Crystal record: NiHfN2 (I41/amd)

This crystal was built from MgHfN2 (I41/amd) by replacing Mg by Ni.

Method
Structure relaxed by r2SCAN in a DFT program. Relaxed separately: the hybrid HSE06, PBEsol and the machine-learned potential PET-OMat-S.

Computing times, on virtual CPUs of a shared AMD EPYC server
Method | k-points | One run
r2SCAN | 12×12×12 | 99 s on 1 CPU
PBEsol | 12×12×12 | 64 s on 1 CPU
r2SCAN+rVV10 | 12×12×12 | 68 s on 1 CPU
HSE06 | 11×11×11 | 30 s on 16 CPUs
PET-OMat-S | n/a | under 1 s on 1 CPU
PBEsol+DMFT (w2dynamics) | 12×12×12 | not given
One run is the wall time to compute the 8-atom cell from scratch, at fixed geometry with those k-points, plus any analysis of its bands, orbitals and charges, which differs between methods. DMFT's k-points and times are for primitive cells, which can have fewer atoms, and one run covers its bands and all the iterations of its loop.

The properties listed below are for a state without spin. A further run found that under PBEsol a magnetic state lies lower, so the missing moment comes from the set-up and isn't that functional's prediction. Bulk NiHfN2 was computed without spin, since parallel spins gain little or nothing in it. At its relaxed geometry under PBEsol, an antiparallel start keeps its moments and ends about 80 meV per magnetic atom lower, so the moment, gap and stability given are not the ground state's. HSE06 tends to make a metal's bands too wide and its moments too large, so a GGA is often nearer to measurement. The density of states is a broadened average over interpolated bands, and can be 20% or more from the value at the Fermi level itself.

Properties
Formation energy (eV/atom): r2SCAN gives −0.858, HSE06 gives −0.721, PBEsol gives −0.804, PET-OMat-S gives −0.778
Volume per atom (Å³): r2SCAN gives 10.32, HSE06 gives 10.35, PBEsol gives 10.13, PET-OMat-S gives 10.56
Bulk modulus (GPa): PBEsol gives 265, PET-OMat-S gives 162
Density of states at E_F (states/eV per atom): r2SCAN gives 0.44, HSE06 gives 0.18, PBEsol gives 0.43
Shear modulus (GPa): PBEsol gives 88, PET-OMat-S gives 64
Debye temperature from elasticity (K): PBEsol gives 441, PET-OMat-S gives 377
Highest phonon at Γ (cm⁻¹): r2SCAN gives 610, PBEsol gives 616, PET-OMat-S gives 530

It has no band gap in r2SCAN, and the states at the Fermi level are mainly Ni d and N p. It has none in HSE06 either. Dynamical mean-field theory (PBEsol+DMFT in w2dynamics; U = 8.9 eV and J = 0.93 eV on Ni d; a static U of 6 eV on N p) describes the paramagnet at 600 K. Such results depend on U and J, and a gap is typically 0.6 eV off. The paramagnet is an insulator, whose states are 45% Ni d just below the gap and 39% just above. It has a gap of about 1.2 eV and unscreened d moments of up to 1.7 μB.

Stability
At 0 K, r2SCAN finds no imaginary vibration at the zone centre.

Structure
Tetragonal, I41/amd (No. 141, origin choice 1), with a = 4.413 Å, c = 8.478 Å
N 8e (0, 0, 0.253)
Ni 4b (0, 0, 1/2)
Hf 4a (0, 0, 0)